Relaxed structures: V5Ir

Films of V5Ir with (010) faces were cut to different thicknesses. Each has the bulk's composition, and bare surfaces. Indices refer to the conventional cell of the ordered crystal (Cmmm). On the cubic axes of the simpler crystal in which V and Ir aren't told apart, (010) is of the type {110}. The in-plane lattice was held at the bulk's, and all atoms relaxed.

V5Ir (Cmmm), relaxed in r2SCAN+SOC:
{"group": "Cmmm", "cell": {"a": 4.295, "b": 12.512, "c": 2.956}, "sites": [["Ir", "2c", 0, 0.5, 0.5], ["V", "2a", 0, 0, 0], ["V", "4i", 0, 0.3294, 0], ["V", "4j", 0, 0.1658, 0.5]]}

The (010) surface of V5Ir (Cmmm), 6.2 Å film, relaxed in r2SCAN:
6
Lattice="2.9547 0 0 0 4.2967 0 0 0 17.2512" pbc="T T F"
V 0 0 6.527
V 1.477 2.148 6.612
Ir 1.477 0 8.626
V 0 2.148 8.626
V 1.477 2.148 10.639
V 0 0 10.724

The (010) surface of V5Ir (Cmmm), 6.2 Å film, relaxed in PBEsol:
6
Lattice="2.9387 0 0 0 4.2602 0 0 0 17.2512" pbc="T T F"
V 0 0 6.538
V 1.469 2.13 6.622
Ir 1.469 0 8.626
V 0 2.13 8.626
V 1.469 2.13 10.629
V 0 0 10.713

The (010) surface of V5Ir (Cmmm), 6.2 Å film, relaxed in r2SCAN+SOC:
6
Lattice="2.9559 0 0 0 4.2953 0 0 0 17.2512" pbc="T T F"
V 0 0 6.527
V 1.478 2.148 6.614
Ir 1.478 0 8.626
V 0 2.148 8.626
V 1.478 2.148 10.637
V 0 0 10.725

The (010) surface of V5Ir (Cmmm), 12.5 Å film, relaxed in r2SCAN:
12
Lattice="2.9547 0 0 0 4.2967 0 0 0 23.4764" pbc="T T F"
V 0 0 6.522
V 1.477 2.148 6.603
Ir 1.477 0 8.607
V 0 2.148 8.592
V 1.477 2.148 10.686
V 0 0 10.764
V 0 2.148 12.712
V 1.477 0 12.79
V 0 0 14.884
Ir 1.477 2.148 14.87
V 1.477 0 16.874
V 0 2.148 16.954

The (010) surface of V5Ir (Cmmm), 12.5 Å film, relaxed in PBEsol:
12
Lattice="2.9387 0 0 0 4.2602 0 0 0 23.4764" pbc="T T F"
V 0 0 6.543
V 1.469 2.13 6.636
Ir 1.469 0 8.622
V 0 2.13 8.614
V 1.469 2.13 10.689
V 0 0 10.771
V 0 2.13 12.706
V 1.469 0 12.787
V 0 0 14.863
Ir 1.469 2.13 14.854
V 1.469 0 16.841
V 0 2.13 16.933

The (010) surface of V5Ir (Cmmm), 12.5 Å film, relaxed in r2SCAN+SOC:
12
Lattice="2.9559 0 0 0 4.2953 0 0 0 23.4764" pbc="T T F"
V 0 0 6.523
V 1.478 2.148 6.606
Ir 1.478 0 8.608
V 0 2.148 8.593
V 1.478 2.148 10.686
V 0 0 10.763
V 0 2.148 12.713
V 1.478 0 12.79
V 0 0 14.883
Ir 1.478 2.148 14.869
V 1.478 0 16.87
V 0 2.148 16.953

The (010) surface of V5Ir (Cmmm), 18.7 Å film, relaxed in r2SCAN:
18
Lattice="2.9547 0 0 0 4.2967 0 0 0 29.7016" pbc="T T F"
V 0 0 6.51
V 1.477 2.148 6.586
Ir 1.477 0 8.59
V 0 2.148 8.578
V 0 0 10.744
V 1.477 2.148 10.669
V 0 2.148 12.711
V 1.477 0 12.771
V 0 0 14.851
Ir 1.477 2.148 14.851
V 1.477 0 16.931
V 0 2.148 16.99
V 0 0 18.957
V 1.477 2.148 19.033
Ir 1.477 0 21.111
V 0 2.148 21.123
V 1.477 2.148 23.116
V 0 0 23.192

The (010) surface of V5Ir (Cmmm), 18.7 Å film, relaxed in PBEsol:
18
Lattice="2.9387 0 0 0 4.2602 0 0 0 29.7016" pbc="T T F"
V 0 0 6.547
V 1.469 2.13 6.634
Ir 1.469 0 8.623
V 0 2.13 8.616
V 1.469 2.13 10.688
V 0 0 10.767
V 0 2.13 12.721
V 1.469 0 12.784
V 0 0 14.851
Ir 1.469 2.13 14.851
V 1.469 0 16.917
V 0 2.13 16.98
V 0 0 18.934
V 1.469 2.13 19.013
Ir 1.469 0 21.078
V 0 2.13 21.086
V 1.469 2.13 23.067
V 0 0 23.154

The (010) surface of V5Ir (Cmmm), 18.7 Å film, relaxed in r2SCAN+SOC:
18
Lattice="2.9559 0 0 0 4.2953 0 0 0 29.7016" pbc="T T F"
V 0 0 6.511
V 1.478 2.148 6.589
Ir 1.478 0 8.592
V 0 2.148 8.58
V 0 0 10.745
V 1.478 2.148 10.669
V 0 2.148 12.713
V 1.478 0 12.773
V 0 0 14.851
Ir 1.478 2.148 14.851
V 1.478 0 16.929
V 0 2.148 16.988
V 0 0 18.957
V 1.478 2.148 19.033
Ir 1.478 0 21.11
V 0 2.148 21.122
V 1.478 2.148 23.112
V 0 0 23.19
